LaSc3Se4O4 (C2)

LaSc3Se4O4 was derived from YSO (Cmce) by replacing S by Se, then replacing Y by Sc, then replacing 25% of the Sc by La in an ordered pattern.

The geometry is from r2SCAN (500 eV cutoff) under symmetry constraints. Values from the hybrid HSE06 and PBEsol follow a separate relaxation.

Computing times, on virtual CPUs of a shared AMD EPYC server
Method | k-points | One run
r2SCAN | 7×7×6 | 3.3 min on 1 CPU
PBEsol | 7×7×6 | 2.5 min on 1 CPU
HSE06 | 7×7×6 | 93 s on 12 CPUs
One run is the wall time to compute the 12-atom cell from scratch, at fixed geometry with those k-points, plus any analysis of its bands, orbitals and charges, which differs between methods.

A machine-learned potential finds that this structure, once disturbed, distorts and gains at least 14 meV per atom.

The crystal is monoclinic (C2). Its primitive cell in extended XYZ format, in Å:
12
Lattice="6.2588 -2.8418 0.0072 6.2588 2.8418 -0.0072 0 -0.0143 5.7191" pbc="T T T"
O 3.205 1.406 1.501
O 9.463 -1.279 4.265
O 3.205 -1.42 4.219
O 9.463 1.264 1.454
Se 6.237 -1.894 3.578
Se 6.237 1.88 2.141
Se 6.101 -0.743 0.923
Se 6.101 0.729 4.796
La 2.018 0 0
Sc 10.346 0 0
Sc 4.111 -0.007 2.86
Sc 8.619 -0.007 2.86

La has 4 O at 2.37 to 2.46 Å; Sc has 4 O at 2.07 to 2.29 Å.

Property | r2SCAN | HSE06 | PBEsol
Band gap (eV) | 0.41 | 0.78 | 0.07
Formation energy (eV/atom) | −2.581 | −2.501 | −2.425
Volume per atom (Å³) | 16.95 | 16.86 | 16.46
Bulk modulus (GPa) | n/a | n/a | 102
Harmonic-mean hole mass (m_e) | 0.42 | 0.36 | n/a
Shear modulus (GPa) | n/a | n/a | 35

In r2SCAN the gap is indirect; the valence edge is mainly Se p and Sc d; the conduction edge is mainly Se p and Sc d.

At 0 K, r2SCAN finds no imaginary vibration at the zone centre.